Relaxed structures: Hg2SSe

In Hg2SSe, one Se atom in 10 was replaced by As or Bi. All runs used one cell of 40 atoms, in which the atoms and the lattice relaxed.

Hg2SSe (I-42d), relaxed in SOGGA (VASP):
{"group": "I-42d", "cell": {"a": 5.994, "c": 11.952}, "sites": [["Hg", "8d", 0.2349, 0.75, 0.625], ["S", "4b", 0, 0, 0.5], ["Se", "4a", 0, 0, 0]]}

Hg2SSe (I-42d), relaxed in r2SCAN+D3(BJ)-ATM+SOC (our DFT code):
{"group": "I-42d", "cell": {"a": 6.012, "c": 11.999}, "sites": [["Hg", "8d", 0.2351, 0.75, 0.625], ["S", "4b", 0, 0, 0.5], ["Se", "4a", 0, 0, 0]]}

Hg2SSe (I-42d), relaxed in HSE06 (VASP):
{"group": "I-42d", "cell": {"a": 6.093, "c": 11.967}, "sites": [["Hg", "8d", 0.2358, 0.75, 0.625], ["S", "4b", 0, 0, 0.5], ["Se", "4a", 0, 0, 0]]}

As substituting for Se in Hg2SSe (I-42d), 1 in 10, relaxed in r2SCAN (our DFT code):
{"group": "I-4", "cell": {"a": 13.529, "c": 12.087}, "sites": [["As", "2d", 0, 0.5, 0.75], ["Hg", "8g", 0.0444, 0.6479, 0.125], ["Hg", "8g", 0.0449, 0.1576, 0.876], ["Hg", "8g", 0.0511, 0.1443, 0.3737], ["Hg", "8g", 0.0562, 0.6441, 0.6296], ["Hg", "8g", 0.2436, 0.753, 0.8752], ["S", "2b", 0, 0, 0.5], ["S", "2c", 0, 0.5, 0.25], ["S", "8g", 0.0996, 0.8, 0.7476], ["S", "8g", 0.1017, 0.2989, 0.0026], ["Se", "2a", 0, 0, 0], ["Se", "8g", 0.0977, 0.2999, 0.499], ["Se", "8g", 0.102, 0.8007, 0.2493]]}

As substituting for Se in Hg2SSe (I-42d), 1 in 10, relaxed in PBEsol (our DFT code):
{"group": "I-4", "cell": {"a": 13.413, "c": 11.985}, "sites": [["As", "2d", 0, 0.5, 0.75], ["Hg", "8g", 0.0442, 0.6476, 0.1248], ["Hg", "8g", 0.0455, 0.1575, 0.8759], ["Hg", "8g", 0.0515, 0.1441, 0.3739], ["Hg", "8g", 0.0559, 0.6454, 0.6293], ["Hg", "8g", 0.244, 0.7539, 0.8751], ["S", "2b", 0, 0, 0.5], ["S", "2c", 0, 0.5, 0.25], ["S", "8g", 0.0994, 0.8001, 0.7479], ["S", "8g", 0.1015, 0.2994, 0.002], ["Se", "2a", 0, 0, 0], ["Se", "8g", 0.0981, 0.2997, 0.4992], ["Se", "8g", 0.1017, 0.8005, 0.2495]]}

As substituting for Se in Hg2SSe (I-42d), 1 in 10, relaxed in SOGGA (VASP):
{"group": "I-4", "cell": {"a": 13.38, "c": 11.954}, "sites": [["As", "2d", 0, 0.5, 0.75], ["Hg", "8g", 0.044, 0.6476, 0.1247], ["Hg", "8g", 0.0454, 0.1577, 0.8761], ["Hg", "8g", 0.0513, 0.1441, 0.3737], ["Hg", "8g", 0.0558, 0.6455, 0.6291], ["Hg", "8g", 0.2437, 0.7538, 0.8749], ["S", "2b", 0, 0, 0.5], ["S", "2c", 0, 0.5, 0.25], ["S", "8g", 0.0993, 0.8, 0.7478], ["S", "8g", 0.1017, 0.2994, 0.0022], ["Se", "2a", 0, 0, 0], ["Se", "8g", 0.0981, 0.2997, 0.4992], ["Se", "8g", 0.1018, 0.8004, 0.2493]]}

As substituting for Se in Hg2SSe (I-42d), 1 in 10, relaxed in r2SCAN+D3(BJ)-ATM+SOC (our DFT code):
{"group": "I-4", "cell": {"a": 13.437, "c": 11.967}, "sites": [["As", "2d", 0, 0.5, 0.75], ["Hg", "8g", 0.044, 0.6476, 0.1246], ["Hg", "8g", 0.0449, 0.1577, 0.8759], ["Hg", "8g", 0.0505, 0.1445, 0.3739], ["Hg", "8g", 0.0565, 0.6447, 0.6304], ["Hg", "8g", 0.2434, 0.753, 0.8754], ["S", "2b", 0, 0, 0.5], ["S", "2c", 0, 0.5, 0.25], ["S", "8g", 0.0997, 0.8006, 0.7474], ["S", "8g", 0.1019, 0.299, 0.0023], ["Se", "2a", 0, 0, 0], ["Se", "8g", 0.0974, 0.3001, 0.4993], ["Se", "8g", 0.1022, 0.8004, 0.2491]]}

As substituting for Se in Hg2SSe (I-42d), 1 in 10, relaxed in HSE06 (our DFT code):
{"group": "I-4", "cell": {"a": 13.563, "c": 11.965}, "sites": [["As", "2d", 0, 0.5, 0.75], ["Hg", "8g", 0.0428, 0.6472, 0.1234], ["Hg", "8g", 0.0464, 0.1555, 0.8737], ["Hg", "8g", 0.0481, 0.1479, 0.3776], ["Hg", "8g", 0.0586, 0.6491, 0.6387], ["Hg", "8g", 0.2442, 0.7546, 0.8795], ["S", "2b", 0, 0, 0.5], ["S", "2c", 0, 0.5, 0.25], ["S", "8g", 0.1009, 0.2995, 0.9987], ["S", "8g", 0.1017, 0.8046, 0.7485], ["Se", "2a", 0, 0, 0], ["Se", "8g", 0.0967, 0.3023, 0.502], ["Se", "8g", 0.1027, 0.7983, 0.2498]]}

Bi substituting for Se in Hg2SSe (I-42d), 1 in 10, relaxed in r2SCAN (our DFT code):
{"group": "I-4", "cell": {"a": 13.616, "c": 12.124}, "sites": [["Bi", "2d", 0, 0.5, 0.75], ["Hg", "8g", 0.0433, 0.6478, 0.1261], ["Hg", "8g", 0.0459, 0.1571, 0.8771], ["Hg", "8g", 0.0466, 0.1437, 0.372], ["Hg", "8g", 0.0596, 0.6566, 0.6171], ["Hg", "8g", 0.2402, 0.7516, 0.8722], ["S", "2b", 0, 0, 0.5], ["S", "2c", 0, 0.5, 0.25], ["S", "8g", 0.0979, 0.8037, 0.7472], ["S", "8g", 0.1023, 0.296, 0.0065], ["Se", "2a", 0, 0, 0], ["Se", "8g", 0.1004, 0.2983, 0.495], ["Se", "8g", 0.1044, 0.8001, 0.2487]]}

Bi substituting for Se in Hg2SSe (I-42d), 1 in 10, relaxed in PBEsol (our DFT code):
{"group": "I-4", "cell": {"a": 13.496, "c": 12.022}, "sites": [["Bi", "2d", 0, 0.5, 0.75], ["Hg", "8g", 0.0435, 0.6476, 0.1259], ["Hg", "8g", 0.0462, 0.1571, 0.8769], ["Hg", "8g", 0.0477, 0.1437, 0.3726], ["Hg", "8g", 0.0598, 0.6576, 0.617], ["Hg", "8g", 0.241, 0.7525, 0.8722], ["S", "2b", 0, 0, 0.5], ["S", "2c", 0, 0.5, 0.25], ["S", "8g", 0.098, 0.8034, 0.7476], ["S", "8g", 0.1021, 0.2963, 0.006], ["Se", "2a", 0, 0, 0], ["Se", "8g", 0.1006, 0.2984, 0.4956], ["Se", "8g", 0.1038, 0.8, 0.2489]]}

Bi substituting for Se in Hg2SSe (I-42d), 1 in 10, relaxed in SOGGA (VASP):
{"group": "I-4", "cell": {"a": 13.461, "c": 11.99}, "sites": [["Bi", "2d", 0, 0.5, 0.75], ["Hg", "8g", 0.0432, 0.6476, 0.1258], ["Hg", "8g", 0.0462, 0.1572, 0.877], ["Hg", "8g", 0.0475, 0.1436, 0.3725], ["Hg", "8g", 0.0598, 0.6576, 0.6168], ["Hg", "8g", 0.2408, 0.7524, 0.872], ["S", "2b", 0, 0, 0.5], ["S", "2c", 0, 0.5, 0.25], ["S", "8g", 0.0978, 0.8034, 0.7474], ["S", "8g", 0.1023, 0.2963, 0.0062], ["Se", "2a", 0, 0, 0], ["Se", "8g", 0.1006, 0.2985, 0.4955], ["Se", "8g", 0.1039, 0.7999, 0.2488]]}

Bi substituting for Se in Hg2SSe (I-42d), 1 in 10, relaxed in r2SCAN+D3(BJ)-ATM+SOC (our DFT code):
{"group": "I-4", "cell": {"a": 13.514, "c": 12.029}, "sites": [["Bi", "2d", 0, 0.5, 0.75], ["Hg", "8g", 0.0429, 0.6475, 0.1258], ["Hg", "8g", 0.0459, 0.157, 0.877], ["Hg", "8g", 0.0462, 0.1438, 0.3722], ["Hg", "8g", 0.0598, 0.659, 0.6164], ["Hg", "8g", 0.2407, 0.7521, 0.8722], ["S", "2b", 0, 0, 0.5], ["S", "2c", 0, 0.5, 0.25], ["S", "8g", 0.0982, 0.804, 0.7474], ["S", "8g", 0.1022, 0.2964, 0.0058], ["Se", "2a", 0, 0, 0], ["Se", "8g", 0.1005, 0.2985, 0.4954], ["Se", "8g", 0.1043, 0.7997, 0.2484]]}
